Relaxed structures: VSi2

Films of VSi2 with (0001) faces were cut to different thicknesses. Each has the bulk's composition, and bare surfaces. The in-plane lattice was held at the bulk's, and all atoms relaxed.

The (0001) surface of VSi2 (P6422), 4.2 Å film, relaxed in PBE (GPAW):
6
Lattice="4.5773 0 0 -2.2886 3.9641 0 0 0 15.121" pbc="T T F"
Si 3.526 0.714 6.393
Si -1.237 3.25 6.393
V 1.144 1.982 6.732
V 2.289 0 8.389
Si -0.093 1.268 8.728
Si 2.382 2.696 8.728

The (0001) surface of VSi2 (P6422), 6.4 Å film, spin-polarized, relaxed in PBE (GPAW):
9
Lattice="4.5773 0 0 -2.2886 3.9641 0 0 0 17.242" pbc="T T F"
Si 3.397 0.655 6.439
Si -1.109 3.309 6.439
V 1.144 1.982 6.56
V 2.289 0 8.621
Si 0 1.279 8.621
Si 2.289 2.686 8.621
V -1.144 1.982 10.682
Si 1.18 0.655 10.803
Si 1.109 3.309 10.803

The (0001) surface of VSi2 (P6422), 8.5 Å film, spin-polarized, relaxed in PBE (GPAW):
12
Lattice="4.5773 0 0 -2.2886 3.9641 0 0 0 19.3629" pbc="T T F"
Si 3.393 0.652 6.436
Si -1.105 3.312 6.436
V 1.144 1.982 6.551
V 2.289 0 8.638
Si -0.001 1.286 8.604
Si 2.289 2.678 8.604
V -1.144 1.982 10.725
Si 1.114 0.642 10.759
Si 1.174 3.322 10.759
V 1.144 1.982 12.812
Si 3.421 0.699 12.927
Si -1.132 3.265 12.927

The (0001) surface of VSi2 (P6422), 10.6 Å film, spin-polarized, relaxed in PBE (GPAW):
15
Lattice="4.5773 0 0 -2.2886 3.9641 0 0 0 21.4839" pbc="T T F"
Si 3.392 0.651 6.432
Si -1.103 3.313 6.432
V 1.144 1.982 6.546
V 2.289 0 8.631
Si -0.005 1.285 8.599
Si 2.294 2.679 8.599
Si 1.118 0.645 10.742
V -1.144 1.982 10.742
Si 1.171 3.319 10.742
Si 3.467 0.647 12.885
V 1.144 1.982 12.853
Si -1.178 3.317 12.885
V 2.289 0 14.938
Si 0.029 1.352 15.052
Si 2.26 2.612 15.052
